Relaxed structures: HfTiSi4

One point defect at a time was put into HfTiSi4: Ti vacancy; Ti-on-Hf antisite. The perfect cell has 24 atoms. Its lattice was held, and the atoms relaxed.

A neutral Ti vacancy in HfTiSi4 (P2/c), 24-atom cell, relaxed in PBE (VASP):
23
Lattice="-6.0821 -4.9319 -0.0018 6.0821 -4.9319 0.0018 -0.2091 4.9319 6.082" pbc="T T T"
Si -0.934 -3.205 0.454
Si -0.912 -8.053 0.593
Si 2.036 -4.352 0.591
Si -4.086 -4.334 0.575
Hf -3.093 -1.878 1.52
Hf 2.989 -1.842 1.521
Ti -0.065 -0.669 1.471
Ti -0.04 -5.601 1.57
Si 0.808 -3.121 2.448
Si 3.942 -4.352 2.452
Si -2.101 -4.334 2.464
Si -5.252 -3.205 2.585
Si -1.023 -1.797 3.555
Si 5.006 -1.792 3.587
Si -4.195 -0.607 3.588
Si 1.736 -0.505 3.585
Hf 2.824 -3.046 4.544
Ti -0.157 -4.3 4.561
Hf -3.138 -3.046 4.579
Si 3.881 -0.607 5.535
Si -2.05 -0.505 5.538
Si 0.762 3.139 5.537
Si 0.709 -1.797 5.568

A neutral Ti-on-Hf antisite in HfTiSi4 (P2/c), 24-atom cell, relaxed in PBE (VASP):
24
Lattice="-6.0821 -4.9319 -0.0018 6.0821 -4.9319 0.0018 -0.2091 4.9319 6.082" pbc="T T T"
Si -0.959 -8.046 0.518
Si 2.005 -4.31 0.503
Si -0.937 -3.112 0.543
Si -4.091 -4.34 0.56
Ti -0.052 -5.548 1.52
Hf -3.097 -1.852 1.504
Hf 2.993 -1.852 1.537
Ti -0.052 -0.638 1.52
Si -2.109 -4.31 2.538
Si 3.987 -4.34 2.481
Si -5.228 -3.114 2.521
Si 0.832 -3.112 2.498
Si -1.086 -1.855 3.595
Si 5.05 -1.814 3.596
Si -4.18 -0.633 3.608
Si 1.9 -0.551 3.614
Ti -0.141 -4.31 4.564
Ti -3.198 -3.073 4.561
Hf 2.884 -3.077 4.562
Ti -0.173 0.622 4.559
Si 0.718 -1.814 5.528
Si -2.216 -0.633 5.513
Si 3.869 -0.551 5.511
Si 0.772 3.077 5.527
